Relaxed structures: Ge3N4

One point defect at a time was put into Ge3N4: N vacancy (site 1 of 2); Ge vacancy. The perfect cell has 42 atoms. Its lattice was held, and the atoms relaxed.

A neutral N vacancy (site 1 of 2) in Ge3N4 (P63/m), 42-atom cell, spin-polarized, relaxed in PBE:
{"group": "P-6", "cell": {"a": 8.129, "c": 9.342}, "sites": [["Ge", "3j", 0.1794, 0.4192, 0], ["Ge", "3k", 0.4061, 0.2331, 0.5], ["Ge", "6l", 0.172, 0.4052, 0.3328], ["Ge", "6l", 0.4061, 0.2335, 0.1661], ["N", "1f", "2/3", "1/3", 0.5], ["N", "2h", "1/3", "2/3", 0.3253], ["N", "2i", "2/3", "1/3", 0.1668], ["N", "3j", 0.3253, 0.2967, 0], ["N", "3k", 0.0298, 0.335, 0.5], ["N", "6l", 0.03, 0.3335, 0.1662], ["N", "6l", 0.3285, 0.2987, 0.3334]]}

A neutral Ge vacancy in Ge3N4 (P63/m), 42-atom cell, spin-polarized, relaxed in PBE:
41
Lattice="8.1295 0 0 -4.0647 7.0403 0 0 0 9.3423" pbc="T T T"
N 4.068 2.321 0.741
Ge 5.552 1.22 0.784
Ge 2.345 1.634 0.791
N -1.083 2.324 0.778
Ge 4.331 4.169 0.785
N 2.648 4.964 0.774
N -1.764 6.826 0.767
N 5.6 0.22 2.336
N 1.486 2.205 2.336
Ge -0.259 2.917 2.336
N 5.29 4.41 2.336
N -0.005 4.767 2.336
Ge 1.743 5.411 2.336
Ge 5.552 1.22 3.887
Ge 2.345 1.634 3.88
N -1.083 2.324 3.893
N 4.068 2.321 3.93
Ge 4.331 4.169 3.886
N 2.648 4.964 3.897
N -1.764 6.826 3.904
Ge -0.247 2.867 5.443
N 0.016 4.715 5.35
Ge 1.742 5.415 5.442
Ge -1.482 5.835 5.417
N 5.569 0.216 5.451
N 1.469 2.151 5.456
N 5.191 4.669 5.457
Ge 5.527 1.227 7.007
Ge 2.35 1.611 7.007
N 4.055 2.338 7.007
N -1.115 2.365 7.007
Ge 4.318 4.169 7.007
N 2.599 4.911 7.007
N -1.482 6.805 7.007
N 5.569 0.216 8.562
N 1.469 2.151 8.558
Ge -0.247 2.867 8.571
N 5.191 4.669 8.557
Ge 1.742 5.415 8.572
Ge -1.482 5.835 8.597
N 0.016 4.715 8.663
